Relaxed structures: BiAs7Se12

In BiAs7Se12, every Se atom was replaced by S or Te. Each began in the structure of BiAs7Se12, and the atoms and the lattice relaxed within its symmetry.

BiAs7Se12 (Pm), unstable to distortion according to a learned potential, relaxed in r2SCAN+D3(BJ):
{"group": "Pm", "cell": {"a": 11.334, "b": 3.755, "c": 11.932, "beta": 90.87}, "sites": [["As", "1a", 0.4597, 0, 0.8726], ["As", "1a", 0.6698, 0, 0.5643], ["As", "1a", 0.8182, 0, 0.0469], ["As", "1b", 0.1753, 0.5, 0.9505], ["As", "1b", 0.329, 0.5, 0.441], ["As", "1b", 0.5407, 0.5, 0.1314], ["As", "1b", 0.9631, 0.5, 0.6287], ["Bi", "1a", 0.0265, 0, 0.3505], ["Se", "1a", 0.0584, 0, 0.8695], ["Se", "1a", 0.1248, 0, 0.5569], ["Se", "1a", 0.3776, 0, 0.0563], ["Se", "1a", 0.4534, 0, 0.3734], ["Se", "1a", 0.6902, 0, 0.207], ["Se", "1a", 0.8176, 0, 0.7128], ["Se", "1b", 0.2018, 0.5, 0.2764], ["Se", "1b", 0.3144, 0.5, 0.7973], ["Se", "1b", 0.5518, 0.5, 0.6414], ["Se", "1b", 0.6273, 0.5, 0.9496], ["Se", "1b", 0.8564, 0.5, 0.453], ["Se", "1b", 0.944, 0.5, 0.1207]]}

BiAs7Se12 (Pm), unstable to distortion according to a learned potential, relaxed in rVV10:
{"group": "Pm", "cell": {"a": 11.064, "b": 3.861, "c": 12.354, "beta": 90.51}, "sites": [["As", "1a", 0.4528, 0, 0.8721], ["As", "1a", 0.6614, 0, 0.5572], ["As", "1a", 0.8278, 0, 0.0421], ["As", "1b", 0.1655, 0.5, 0.9577], ["As", "1b", 0.3368, 0.5, 0.4494], ["As", "1b", 0.5446, 0.5, 0.1285], ["As", "1b", 0.9586, 0.5, 0.627], ["Bi", "1a", 0.0327, 0, 0.352], ["Se", "1a", 0.0463, 0, 0.8717], ["Se", "1a", 0.1377, 0, 0.5549], ["Se", "1a", 0.3658, 0, 0.0537], ["Se", "1a", 0.4651, 0, 0.3752], ["Se", "1a", 0.6929, 0, 0.2054], ["Se", "1a", 0.814, 0, 0.7115], ["Se", "1b", 0.2103, 0.5, 0.2787], ["Se", "1b", 0.3069, 0.5, 0.7973], ["Se", "1b", 0.5403, 0.5, 0.639], ["Se", "1b", 0.6383, 0.5, 0.9492], ["Se", "1b", 0.8482, 0.5, 0.4526], ["Se", "1b", 0.9541, 0.5, 0.1248]]}

BiAs7S12 (Pm), relaxed in rVV10:
{"group": "Pm", "cell": {"a": 10.907, "b": 3.681, "c": 11.554, "beta": 90.68}, "sites": [["As", "1a", 0.4566, 0, 0.8694], ["As", "1a", 0.6686, 0, 0.5634], ["As", "1a", 0.8201, 0, 0.042], ["As", "1b", 0.1718, 0.5, 0.9542], ["As", "1b", 0.3318, 0.5, 0.4447], ["As", "1b", 0.5419, 0.5, 0.1331], ["As", "1b", 0.9636, 0.5, 0.631], ["Bi", "1a", 0.0267, 0, 0.3461], ["S", "1a", 0.059, 0, 0.872], ["S", "1a", 0.1245, 0, 0.5543], ["S", "1a", 0.3773, 0, 0.0529], ["S", "1a", 0.4532, 0, 0.3754], ["S", "1a", 0.6919, 0, 0.2031], ["S", "1a", 0.8161, 0, 0.7117], ["S", "1b", 0.2051, 0.5, 0.28], ["S", "1b", 0.3116, 0.5, 0.7998], ["S", "1b", 0.5521, 0.5, 0.64], ["S", "1b", 0.6272, 0.5, 0.9521], ["S", "1b", 0.8586, 0.5, 0.4561], ["S", "1b", 0.9422, 0.5, 0.1188]]}

BiAs7Te12 (Pm), relaxed in rVV10 (doubtful: it relaxed to a cell whose proportions differ from the given one's by over 8%):
{"group": "Pm", "cell": {"a": 11.307, "b": 4.134, "c": 13.816, "beta": 90.03}, "sites": [["As", "1a", 0.0606, 0, 0.6191], ["As", "1a", 0.4454, 0, 0.1198], ["As", "1a", 0.663, 0, 0.4644], ["As", "1a", 0.8422, 0, 0.9707], ["As", "1b", 0.1601, 0.5, 0.0363], ["As", "1b", 0.3555, 0.5, 0.5372], ["As", "1b", 0.5548, 0.5, 0.8791], ["Bi", "1b", 0.9575, 0.5, 0.3617], ["Te", "1a", 0.0316, 0, 0.1307], ["Te", "1a", 0.1703, 0, 0.4459], ["Te", "1a", 0.3367, 0, 0.9478], ["Te", "1a", 0.4739, 0, 0.6336], ["Te", "1a", 0.699, 0, 0.8031], ["Te", "1a", 0.779, 0, 0.2852], ["Te", "1b", 0.1934, 0.5, 0.7043], ["Te", "1b", 0.3027, 0.5, 0.2014], ["Te", "1b", 0.5231, 0.5, 0.3775], ["Te", "1b", 0.6507, 0.5, 0.0546], ["Te", "1b", 0.8365, 0.5, 0.553], ["Te", "1b", 0.964, 0.5, 0.8746]]}

BiAs7S12 (Pm), held on the lattice of BiAs7Se12, relaxed in r2SCAN+D3(BJ):
{"group": "Pm", "cell": {"a": 11.334, "b": 3.755, "c": 11.932, "beta": 90.87}, "sites": [["As", "1a", 0.4636, 0, 0.8823], ["As", "1a", 0.6775, 0, 0.5695], ["As", "1a", 0.8101, 0, 0.053], ["As", "1b", 0.1848, 0.5, 0.9495], ["As", "1b", 0.3172, 0.5, 0.435], ["As", "1b", 0.5388, 0.5, 0.1287], ["As", "1b", 0.966, 0.5, 0.617], ["Bi", "1a", 0.0212, 0, 0.3487], ["S", "1a", 0.0801, 0, 0.8744], ["S", "1a", 0.1124, 0, 0.5459], ["S", "1a", 0.3889, 0, 0.0556], ["S", "1a", 0.4306, 0, 0.3746], ["S", "1a", 0.6814, 0, 0.1965], ["S", "1a", 0.8289, 0, 0.6955], ["S", "1b", 0.1901, 0.5, 0.2859], ["S", "1b", 0.3259, 0.5, 0.8147], ["S", "1b", 0.574, 0.5, 0.6445], ["S", "1b", 0.6175, 0.5, 0.9574], ["S", "1b", 0.8672, 0.5, 0.4515], ["S", "1b", 0.9239, 0.5, 0.12]]}

BiAs7S12 (Pm), held on the lattice of BiAs7Se12, relaxed in rVV10:
{"group": "Pm", "cell": {"a": 11.058, "b": 3.861, "c": 12.36, "beta": 90.5}, "sites": [["As", "1a", 0.4601, 0, 0.8829], ["As", "1a", 0.6693, 0, 0.5671], ["As", "1a", 0.82, 0, 0.0528], ["As", "1b", 0.1741, 0.5, 0.952], ["As", "1b", 0.3269, 0.5, 0.4375], ["As", "1b", 0.5401, 0.5, 0.1263], ["As", "1b", 0.9646, 0.5, 0.6148], ["Bi", "1a", 0.0239, 0, 0.3502], ["S", "1a", 0.0656, 0, 0.8776], ["S", "1a", 0.1211, 0, 0.5432], ["S", "1a", 0.3797, 0, 0.0531], ["S", "1a", 0.4451, 0, 0.3769], ["S", "1a", 0.6839, 0, 0.1956], ["S", "1a", 0.8255, 0, 0.6946], ["S", "1b", 0.1968, 0.5, 0.2878], ["S", "1b", 0.3205, 0.5, 0.8152], ["S", "1b", 0.5599, 0.5, 0.6396], ["S", "1b", 0.6258, 0.5, 0.9585], ["S", "1b", 0.861, 0.5, 0.4523], ["S", "1b", 0.9363, 0.5, 0.122]]}
